Computed properties of CdSn2MgO4 (Imm2)

This crystal was modelled from CdSn2ZnO4 (Imm2; itself made from SnO by substitution) by replacing Zn by Mg.

How was it computed?
The geometry is from PBE (VASP, 520 eV cutoff) under symmetry constraints. Values from the machine-learned potential MACE-MPA-0 follow a separate relaxation.

Computing times, on virtual CPUs of a shared server
Method | k-points | One run
PBE (VASP) | 9×9×9 | 3.4 min on 8 CPUs
MACE-MPA-0 | n/a | under 1 s on 1 CPU
One run is the wall time to compute the 8-atom cell from scratch, at fixed geometry with those k-points, plus any analysis of its bands, orbitals and charges, which differs between methods.

A machine-learned potential finds that this structure, once disturbed, distorts and gains at least 153 meV per atom.

What does the calculation predict?
Property | Method and value
Band gap (eV) | PBE gives 1.21
Formation energy (eV/atom) | PBE gives −1.387, MACE-MPA-0 gives −1.531
Volume per atom (Å³) | PBE gives 18.24, MACE-MPA-0 gives 17.78

In PBE the gap is indirect; the valence edge is mainly O p and Sn s.

What is known of its stability?
At 0 K, MACE-MPA-0 finds it unstable against strain.

Where are the atoms?
data_CdSn2MgO4
_symmetry_space_group_name_H-M 'Imm2'
_symmetry_Int_Tables_number 44
_cell_length_a 5.588
_cell_length_b 5.696
_cell_length_c 9.171
_cell_angle_alpha 90
_cell_angle_beta 90
_cell_angle_gamma 90
loop_
_atom_site_label
_atom_site_fract_x
_atom_site_fract_y
_atom_site_fract_z
O1 0.2573 0.2384 0.259
Mg1 0 0 0.7918
Cd1 0 0.5 0.1648
Sn1 0.5 0 0.136
Sn2 0 0 0.3715

Mg has 4 O at 2.04 Å; Cd has 4 O at 2.24 Å; Sn has 4 O at 2.23 Å.